Relaxed structures: HfZr2Cu

Films of HfZr2Cu with (110) faces were cut to different thicknesses. Each has the bulk's composition, and bare surfaces. The in-plane lattice was held at the bulk's, and all atoms relaxed.

The (110) surface of HfZr2Cu (P4/mmm), 4.4 Å film, relaxed in r2SCAN:
8
Lattice="7.949 0 0 0 4.4848 0 0 0 15.2173" pbc="T T F"
Zr 2.155 0 6.523
Zr 5.794 0 6.523
Hf 0 2.242 6.68
Cu 3.975 2.242 6.844
Cu 3.975 0 8.373
Hf 0 0 8.537
Zr 2.155 2.242 8.694
Zr 5.794 2.242 8.694

The (110) surface of HfZr2Cu (P4/mmm), 4.4 Å film, relaxed in PBEsol:
8
Lattice="7.8594 0 0 0 4.4344 0 0 0 15.2173" pbc="T T F"
Zr 2.128 0 6.526
Zr 5.731 0 6.526
Hf 0 2.217 6.679
Cu 3.93 2.217 6.837
Cu 3.93 0 8.38
Hf 0 0 8.538
Zr 2.128 2.217 8.691
Zr 5.731 2.217 8.691

The (110) surface of HfZr2Cu (P4/mmm), 6.7 Å film, relaxed in r2SCAN:
12
Lattice="7.949 0 0 0 4.4848 0 0 0 17.4345" pbc="T T F"
Zr 2.267 0 6.503
Zr 5.682 0 6.503
Cu 3.975 2.242 6.632
Hf 0 2.242 6.698
Hf 0 0 8.717
Cu 3.975 0 8.717
Zr 2.239 2.242 8.717
Zr 5.71 2.242 8.717
Hf 0 2.242 10.737
Cu 3.975 2.242 10.802
Zr 2.267 0 10.932
Zr 5.682 0 10.932

The (110) surface of HfZr2Cu (P4/mmm), 6.7 Å film, relaxed in PBEsol:
12
Lattice="7.8594 0 0 0 4.4344 0 0 0 17.4345" pbc="T T F"
Zr 2.238 0 6.519
Zr 5.621 0 6.519
Cu 3.93 2.217 6.647
Hf 0 2.217 6.711
Hf 0 0 8.717
Cu 3.93 0 8.717
Zr 2.213 2.217 8.717
Zr 5.646 2.217 8.717
Hf 0 2.217 10.724
Cu 3.93 2.217 10.788
Zr 2.238 0 10.916
Zr 5.621 0 10.916

The (110) surface of HfZr2Cu (P4/mmm), 8.9 Å film, relaxed in r2SCAN:
16
Lattice="7.949 0 0 0 4.4848 0 0 0 19.6518" pbc="T T F"
Zr 2.258 0 6.478
Zr 5.691 0 6.478
Hf 0 2.242 6.623
Cu 3.975 2.242 6.673
Cu 3.975 0 8.541
Hf 0 0 8.644
Zr 2.169 2.242 8.691
Zr 5.78 2.242 8.691
Zr 2.169 0 10.961
Zr 5.78 0 10.961
Hf 0 2.242 11.007
Cu 3.975 2.242 11.111
Hf 0 0 13.028
Cu 3.975 0 12.979
Zr 2.258 2.242 13.173
Zr 5.691 2.242 13.173

The (110) surface of HfZr2Cu (P4/mmm), 8.9 Å film, relaxed in PBEsol:
16
Lattice="7.8594 0 0 0 4.4344 0 0 0 19.6518" pbc="T T F"
Zr 2.244 0 6.518
Zr 5.615 0 6.518
Hf 0 2.217 6.643
Cu 3.93 2.217 6.701
Hf 0 0 8.647
Cu 3.93 0 8.625
Zr 2.136 2.217 8.7
Zr 5.724 2.217 8.7
Zr 2.136 0 10.952
Zr 5.724 0 10.952
Hf 0 2.217 11.005
Cu 3.93 2.217 11.027
Hf 0 0 13.009
Cu 3.93 0 12.951
Zr 2.244 2.217 13.134
Zr 5.615 2.217 13.134

The (110) surface of HfZr2Cu (P4/mmm), 11.1 Å film, relaxed in r2SCAN:
20
Lattice="7.949 0 0 0 4.4848 0 0 0 21.8691" pbc="T T F"
Zr 2.249 0 6.473
Zr 5.7 0 6.473
Hf 0 2.242 6.626
Cu 3.975 2.242 6.639
Hf 0 0 8.645
Cu 3.975 0 8.561
Zr 2.198 2.242 8.683
Zr 5.751 2.242 8.683
Zr 2.209 0 10.935
Zr 5.74 0 10.935
Hf 0 2.242 10.935
Cu 3.975 2.242 10.935
Hf 0 0 13.224
Zr 2.198 2.242 13.186
Zr 5.751 2.242 13.186
Cu 3.975 0 13.308
Hf 0 2.242 15.243
Cu 3.975 2.242 15.23
Zr 2.249 0 15.397
Zr 5.7 0 15.397

The (110) surface of HfZr2Cu (P4/mmm), 11.1 Å film, relaxed in PBEsol:
20
Lattice="7.8594 0 0 0 4.4344 0 0 0 21.8691" pbc="T T F"
Zr 2.227 0 6.525
Zr 5.632 0 6.525
Hf 0 2.217 6.666
Cu 3.93 2.217 6.672
Cu 3.93 0 8.636
Hf 0 0 8.67
Zr 2.171 2.217 8.71
Zr 5.688 2.217 8.71
Zr 2.171 0 10.935
Zr 5.688 0 10.935
Hf 0 2.217 10.935
Cu 3.93 2.217 10.935
Hf 0 0 13.199
Cu 3.93 0 13.233
Zr 2.171 2.217 13.159
Zr 5.688 2.217 13.159
Hf 0 2.217 15.203
Cu 3.93 2.217 15.197
Zr 2.227 0 15.344
Zr 5.632 0 15.344
